Relaxed structures: Y3PTe2

Superlattices of Y3PTe2 and Y3AsTe2 were built with (10-10) interfaces. Each has n planes of P and then n of As, and n was varied. Indices refer to the conventional cell of the ordered crystal (P-3m1). Each stands free: its atoms and lattice relaxed, so the two kinds of layer share one in-plane lattice. The two pure crystals are given unstrained, in the same structure.

Y3PTe2 (P-3m1), relaxed in PBEsol (VASP):
{"group": "P-3m1", "cell": {"a": 4.127, "c": 10.568}, "sites": [["P", "1b", 0, 0, 0.5], ["Te", "2d", "1/3", "2/3", 0.8231], ["Y", "1a", 0, 0, 0], ["Y", "2d", "1/3", "2/3", 0.3652]]}

Y6AsPTe4 (P2/m), 1 + 1 superlattice, relaxed in PBEsol (VASP):
{"group": "P2/m", "cell": {"a": 7.218, "b": 4.16, "c": 10.525, "beta": 90.02}, "sites": [["As", "1c", 0, 0, 0.5], ["P", "1h", 0.5, 0.5, 0.5], ["Te", "2m", 0.3329, 0, 0.8259], ["Te", "2n", 0.1661, 0.5, 0.1771], ["Y", "1a", 0, 0, 0], ["Y", "1e", 0.5, 0.5, 0], ["Y", "2m", 0.3408, 0, 0.3627], ["Y", "2n", 0.1748, 0.5, 0.639]]}

Y6AsPTe4 (P21/m), 2 + 2 superlattice, relaxed in PBEsol (VASP):
{"group": "P2_1/m", "cell": {"a": 10.531, "b": 4.16, "c": 14.43, "beta": 90.04}, "sites": [["As", "2e", 0.4999, 0.25, 0.3737], ["P", "2e", 0.4999, 0.75, 0.1234], ["Te", "2e", 0.173, 0.75, 0.7921], ["Te", "2e", 0.1752, 0.25, 0.0389], ["Te", "2e", 0.1762, 0.25, 0.5448], ["Te", "2e", 0.178, 0.75, 0.2908], ["Y", "2e", 0.0027, 0.75, 0.1261], ["Y", "2e", 0.0032, 0.25, 0.3768], ["Y", "2e", 0.3577, 0.75, 0.4583], ["Y", "2e", 0.3613, 0.25, 0.7141], ["Y", "2e", 0.3628, 0.25, 0.2027], ["Y", "2e", 0.3653, 0.75, 0.9582]]}

Y3AsTe2 (P-3m1), relaxed in PBEsol (VASP):
{"group": "P-3m1", "cell": {"a": 4.189, "c": 10.522}, "sites": [["As", "1b", 0, 0, 0.5], ["Te", "2d", "1/3", "2/3", 0.8256], ["Y", "1a", 0, 0, 0], ["Y", "2d", "1/3", "2/3", 0.3577]]}
